NiCu2Al4 (Cmmm)

NiCu2Al4 was modelled from IrCu2Al4 (Cmmm) by replacing Ir by Ni.

Structure relaxed by r2SCAN in our DFT code. Relaxed separately: the hybrid HSE06 (our DFT code) and PBEsol (our DFT code).

Computing times, on virtual CPUs of a shared AMD EPYC server
Method | k-points | One run
r2SCAN (our DFT code) | 7×7×9 | 46 s on 1 CPU
PBEsol (our DFT code) | 7×7×9 | 30 s on 1 CPU
MS2 (GPAW) | 7×7×9 | not given
HSE06 (our DFT code) | 6×6×7 | 74 s on 2 CPUs
HSEsol (our DFT code) | 6×6×7 | 72 s on 2 CPUs
RPA@r2SCAN (VASP) | n/a | not given
One run is the wall time to compute the 7-atom cell from scratch, at fixed geometry with those k-points, plus any analysis of its bands, orbitals and charges, which differs between methods. The RPA's time for a cell covers about twenty starts of its program, on the primitive cell and several k-meshes, which count as one run.

The properties listed below are for a state with no moment on Ni. HSE06 tends to make a metal's bands too wide and its moments too large, so a GGA is often nearer to measurement. The density of states is a broadened average over interpolated bands, and can be 20% or more from the value at the Fermi level itself. A review of the runs doubts the shear modulus from HSE06 (our DFT code) and HSEsol (our DFT code), as the k-mesh, or the interpolation on it, may be too coarse.

Property | Method and value
Formation energy (eV/atom) | r2SCAN gives −0.358, HSE06 gives −0.355, PBEsol gives −0.341
Volume per atom (Å³) | r2SCAN gives 13.66, HSE06 gives 13.84, PBEsol gives 13.61
Bulk modulus (GPa) | r2SCAN gives 133, HSE06 gives 124, PBEsol gives 131
Density of states at E_F (states/eV per atom) | r2SCAN gives 0.18, HSE06 gives 0.16, PBEsol gives 0.19
Shear modulus (GPa) | r2SCAN gives 84, HSE06 gives 85, PBEsol gives 79
Debye temperature from elasticity (K) | r2SCAN gives 561, HSE06 gives 562, PBEsol gives 544

It has no band gap in r2SCAN. It has none in HSE06 or HSEsol either.

At 0 K, PBEsol finds no imaginary vibration at the zone centre. The RPA's numerical error is about 5 meV per atom in a crystal with a clear gap and 15 in one without, or at times three times that, so it doesn't resolve smaller differences. Its formation energies count from magnetic elements whose own energies can be 0.1 to 0.2 eV per atom off. In RPA@r2SCAN (VASP), at the r2SCAN geometry, this crystal's formation energy from the elements is −0.316 eV/atom.

The crystal is orthorhombic (Cmmm). Its primitive cell in extended XYZ format, in Å:
7
Lattice="2.9882 -3.9843 0 2.9882 3.9843 0 0 0 4.0158" pbc="T T T"
Al 1.494 1.992 0
Al 1.494 -1.992 0
Al 1.622 0 2.008
Al 4.355 0 2.008
Cu 2.988 -2.091 2.008
Cu 2.988 2.091 2.008
Ni 0 0 0